MgCoMn3O8 (R-3m)

The starting structure is Materials Project mp-2219747.

Method
VASP relaxed the atoms and the lattice in PBE+U, with PBE PAW potentials (O, Mg, Mn_pv, Co), a 520 eV cutoff, Gaussian smearing of 0.05 eV, U = 3.9 eV on Mn d, U = 3.32 eV on Co d and 5×5×5 k-points along the computed cell's own vectors. r2SCAN was run once at that geometry, with no U, from the same starting spins. The spins are collinear and spin–orbit coupling is left out, so no moment has an orbital part. An atom's moment is the part within a sphere round it, so the atoms' moments needn't add up to the cell's. In a test, such moments on V to Ni lay typically 0.2 to 0.4 μB from measured ordered moments. In a test, a search of spin orders like the one below ended with antiparallel spins for three in four known antiferromagnets, and with parallel ones for seven in eight ferromagnets.

Computing times, on virtual CPUs of a shared server
Method | k-points | Work | Runs | Total CPU time
PBE+U (VASP) | 5×5×5 | 1 cell of 13 atoms, relaxed | 16 | 7.5 h
r2SCAN (VASP) | 5×5×5 | 1 cell of 13 atoms, fixed geometry | 1 | 18 min
A total includes any relaxation, mostly from another method's geometry, and further runs for band edges, spin states, other properties or references, whose cells and meshes can differ.

The PBE+U formation energy is against the pure elements, each relaxed by the same method but with no U on Mn or Co. It includes the fitted corrections of Wang et al. (2021) that the Materials Project uses: −0.687 eV for each O, −1.668 eV for each Mn and −1.638 eV for each Co. In a test on known compounds, such values lay typically 0.05 eV per atom from measured enthalpies, and over 0.18 in one case of ten. It doesn't show whether the crystal is stable against other compounds.

Structure
The crystal is trigonal, R-3m (No. 166, hexagonal axes), with a = 5.871 Å, c = 14.959 Å. These and the sites are of the conventional cell, and the computed one has 13 atoms.

Element | Site | Position | Spin moment in PBE+U (μB) | Spin moment in r2SCAN (μB)
O | 18h | 0.1804, 0.3609, 0.0695 | −0.03 | 0.04
O | 6c | 0, 0, 0.2676 | −0.14 | −0.04
Mg | 3b | 0, 0, 1/2 | 0.02 | 0.02
Mn | 9e | 0, 1/2, 0 | 3.20 | 2.95
Co | 3a | 0, 0, 0 | 2.75 | 2.75

Results
Property | Method and value
Net spin moment of the 13-atom cell | PBE+U gives 12.00 μB, r2SCAN gives 12.00 μB
Formation energy | PBE+U gives −1.963 eV/atom
Volume | PBE+U gives 11.45 Å³ per atom

In PBE+U the state given has parallel spins, and a gap at the computed k-points. Its spins started with sizes of 5 μB on Mn and 4 μB on Co. The crystal was first relaxed from a start with parallel spins, and two other patterns of signs were then tried at that geometry. The first state is the one given. The nearest other had antiparallel spins that cancel, and lay within 1 meV per atom of Co or Mn of it, above or below. So small a difference leaves the true order open. The same was done from low starting moments on Co, which ended 72 meV per atom higher, with up to 1.0 μB on Co. The relaxation kept the symmetry of the atoms and their starting spins. Any distortions of under 0.02 Å were then averaged out. The crystal started in the space group C2/m and ended in R-3m.